CaCr2PAs (I4mm)

This crystal was derived from CaFe2PAs (I4mm; itself made from CaFe2As2 by substitution) by replacing Fe by Cr.

Method
The geometry is from PBEsol (VASP, 500 eV cutoff) under symmetry constraints. Single-point runs followed with TPSS (VASP). Values from the machine-learned potential MACE-MPA-0 follow a separate relaxation.

Computing times, on virtual CPUs of a shared server
Method | k-points | One run
PBEsol (VASP) | 11×11×11 | 5.2 min on 1 CPU
TPSS (VASP) | 11×11×11 | 22 min on 2 CPUs
MACE-MPA-0 | n/a | under 1 s on 1 CPU
One run is the wall time to compute the 5-atom cell from scratch, at fixed geometry with those k-points, plus any analysis of its bands, orbitals and charges, which differs between methods.

The density of states is a broadened average over interpolated bands, and can be 20% or more from the value at the Fermi level itself. The formation energy's elemental references include orthorhombic P. Bulk CaCr2PAs was computed with parallel spins. At its relaxed geometry under PBEsol, the lower of two antiparallel starts ends within 15 meV per magnetic atom, so the true order is left open.

Properties
Property | Method and value
Formation energy (eV/atom) | PBEsol gives −0.543, MACE-MPA-0 gives −0.559
Spin moment per atom (μB) | PBEsol gives 0.50, TPSS gives 0.58
Volume per atom (Å³) | PBEsol gives 16.00, MACE-MPA-0 gives 17.45
Bulk modulus (GPa) | MACE-MPA-0 gives 60
Density of states at E_F (states/eV per atom) | PBEsol gives 0.91, TPSS gives 0.85

It has no band gap in PBEsol, and the states at the Fermi level are mainly Cr d.

Stability
At 0 K, MACE-MPA-0 finds it unstable, with imaginary vibration in a supercell of 40 atoms (down to 40i cm⁻¹).

Structure
{"space_group": "I4mm (No. 107)", "abc_angstrom": [3.871, 3.871, 10.678], "angles": [90, 90, 90], "sites": [["P", "2a", 0, 0, 0.868], ["Ca", "2a", 0, 0, 0.4977], ["Cr", "4b", 0, 0.5, 0.2557], ["As", "2a", 0, 0, 0.123]]}